Relaxed structures: RbAuC2

Superlattices of RbAuC2 and RbCuC2 were built with (001) interfaces. Each has n planes of Au and then n of Cu, and n was varied. Each stands free: its atoms and lattice relaxed, so the two kinds of layer share one in-plane lattice. The two pure crystals are given unstrained, in the same structure.

RbAuC2 (P4/mmm), relaxed in AM05 (Quantum ESPRESSO):
{"group": "P4/mmm", "cell": {"a": 4.555, "c": 5.198}, "sites": [["Au", "1d", 0.5, 0.5, 0.5], ["C", "2h", 0.5, 0.5, 0.1206], ["Rb", "1a", 0, 0, 0]]}

RbAuC2 (P4/mmm), relaxed in PBEsol+D3 (SIESTA):
{"group": "P4/mmm", "cell": {"a": 4.377, "c": 5.218}, "sites": [["Au", "1d", 0.5, 0.5, 0.5], ["C", "2h", 0.5, 0.5, 0.1222], ["Rb", "1a", 0, 0, 0]]}

Rb2CuAuC4 (P4/mmm), 1 + 1 superlattice, relaxed in PBEsol (VASP) (doubtful: two programs disagree under PBEsol):
{"group": "P4/mmm", "cell": {"a": 4.459, "c": 10.084}, "sites": [["Au", "1d", 0.5, 0.5, 0.5], ["C", "2h", 0.5, 0.5, 0.1809], ["C", "2h", 0.5, 0.5, 0.305], ["Cu", "1c", 0.5, 0.5, 0], ["Rb", "2g", 0, 0, 0.2523]]}

Rb2CuAuC4 (P4/mmm), 1 + 1 superlattice, relaxed in AM05 (Quantum ESPRESSO):
{"group": "P4/mmm", "cell": {"a": 4.538, "c": 10.105}, "sites": [["Au", "1d", 0.5, 0.5, 0.5], ["C", "2h", 0.5, 0.5, 0.1804], ["C", "2h", 0.5, 0.5, 0.3047], ["Cu", "1c", 0.5, 0.5, 0], ["Rb", "2g", 0, 0, 0.2513]]}

Rb2CuAuC4 (P4/mmm), 1 + 1 superlattice, relaxed in PBEsol+D3 (SIESTA):
{"group": "P4/mmm", "cell": {"a": 4.389, "c": 10.153}, "sites": [["Au", "1d", 0.5, 0.5, 0.5], ["C", "2h", 0.5, 0.5, 0.1798], ["C", "2h", 0.5, 0.5, 0.3057], ["Cu", "1c", 0.5, 0.5, 0], ["Rb", "2g", 0, 0, 0.2493]]}

Rb2CuAuC4 (P4/mmm), 2 + 2 superlattice, relaxed in r2SCAN (VASP):
{"group": "P4/mmm", "cell": {"a": 4.498, "c": 20.225}, "sites": [["Au", "2h", 0.5, 0.5, 0.3715], ["C", "2h", 0.5, 0.5, 0.0308], ["C", "2h", 0.5, 0.5, 0.2122], ["C", "2h", 0.5, 0.5, 0.2737], ["C", "2h", 0.5, 0.5, 0.4693], ["Cu", "2h", 0.5, 0.5, 0.1215], ["Rb", "1a", 0, 0, 0], ["Rb", "1b", 0, 0, 0.5], ["Rb", "2g", 0, 0, 0.249]]}

Rb2CuAuC4 (P4/mmm), 2 + 2 superlattice, relaxed in PBEsol (VASP):
{"group": "P4/mmm", "cell": {"a": 4.459, "c": 20.178}, "sites": [["Au", "2h", 0.5, 0.5, 0.3715], ["C", "2h", 0.5, 0.5, 0.0311], ["C", "2h", 0.5, 0.5, 0.212], ["C", "2h", 0.5, 0.5, 0.274], ["C", "2h", 0.5, 0.5, 0.4691], ["Cu", "2h", 0.5, 0.5, 0.1215], ["Rb", "1a", 0, 0, 0], ["Rb", "1b", 0, 0, 0.5], ["Rb", "2g", 0, 0, 0.2486]]}

Rb2CuAuC4 (P4/mmm), 2 + 2 superlattice, relaxed in PBEsol+D3 (SIESTA):
{"group": "P4/mmm", "cell": {"a": 4.389, "c": 20.315}, "sites": [["Au", "2h", 0.5, 0.5, 0.3714], ["C", "2h", 0.5, 0.5, 0.0315], ["C", "2h", 0.5, 0.5, 0.2115], ["C", "2h", 0.5, 0.5, 0.2744], ["C", "2h", 0.5, 0.5, 0.4686], ["Cu", "2h", 0.5, 0.5, 0.1215], ["Rb", "1a", 0, 0, 0], ["Rb", "1b", 0, 0, 0.5], ["Rb", "2g", 0, 0, 0.2471]]}

Rb2CuAuC4 (P4/mmm), 3 + 3 superlattice, relaxed in r2SCAN (VASP):
{"group": "P4/mmm", "cell": {"a": 4.498, "c": 30.324}, "sites": [["Au", "1d", 0.5, 0.5, 0.5], ["Au", "2h", 0.5, 0.5, 0.3287], ["C", "2h", 0.5, 0.5, 0.0604], ["C", "2h", 0.5, 0.5, 0.1016], ["C", "2h", 0.5, 0.5, 0.2224], ["C", "2h", 0.5, 0.5, 0.2635], ["C", "2h", 0.5, 0.5, 0.3939], ["C", "2h", 0.5, 0.5, 0.4348], ["Cu", "1c", 0.5, 0.5, 0], ["Cu", "2h", 0.5, 0.5, 0.162], ["Rb", "2g", 0, 0, 0.0813], ["Rb", "2g", 0, 0, 0.2471], ["Rb", "2g", 0, 0, 0.4147]]}

Rb2CuAuC4 (P4/mmm), 3 + 3 superlattice, relaxed in PBEsol (VASP):
{"group": "P4/mmm", "cell": {"a": 4.459, "c": 30.251}, "sites": [["Au", "1d", 0.5, 0.5, 0.5], ["Au", "2h", 0.5, 0.5, 0.3288], ["C", "2h", 0.5, 0.5, 0.0603], ["C", "2h", 0.5, 0.5, 0.1018], ["C", "2h", 0.5, 0.5, 0.2224], ["C", "2h", 0.5, 0.5, 0.2638], ["C", "2h", 0.5, 0.5, 0.3938], ["C", "2h", 0.5, 0.5, 0.435], ["Cu", "1c", 0.5, 0.5, 0], ["Cu", "2h", 0.5, 0.5, 0.1621], ["Rb", "2g", 0, 0, 0.0814], ["Rb", "2g", 0, 0, 0.2469], ["Rb", "2g", 0, 0, 0.4148]]}

Rb2CuAuC4 (P4/mmm), 3 + 3 superlattice, relaxed in PBEsol+D3 (SIESTA):
{"group": "P4/mmm", "cell": {"a": 4.39, "c": 30.46}, "sites": [["Au", "1d", 0.5, 0.5, 0.5], ["Au", "2h", 0.5, 0.5, 0.3286], ["C", "2h", 0.5, 0.5, 0.06], ["C", "2h", 0.5, 0.5, 0.1021], ["C", "2h", 0.5, 0.5, 0.222], ["C", "2h", 0.5, 0.5, 0.2639], ["C", "2h", 0.5, 0.5, 0.3934], ["C", "2h", 0.5, 0.5, 0.4353], ["Cu", "1c", 0.5, 0.5, 0], ["Cu", "2h", 0.5, 0.5, 0.162], ["Rb", "2g", 0, 0, 0.0812], ["Rb", "2g", 0, 0, 0.2459], ["Rb", "2g", 0, 0, 0.4147]]}

RbCuC2 (P4/mmm), relaxed in r2SCAN (VASP):
{"group": "P4/mmm", "cell": {"a": 4.503, "c": 4.914}, "sites": [["C", "2h", 0.5, 0.5, 0.127], ["Cu", "1d", 0.5, 0.5, 0.5], ["Rb", "1a", 0, 0, 0]]}

RbCuC2 (P4/mmm), relaxed in AM05 (Quantum ESPRESSO):
{"group": "P4/mmm", "cell": {"a": 4.524, "c": 4.906}, "sites": [["C", "2h", 0.5, 0.5, 0.1284], ["Cu", "1d", 0.5, 0.5, 0.5], ["Rb", "1a", 0, 0, 0]]}
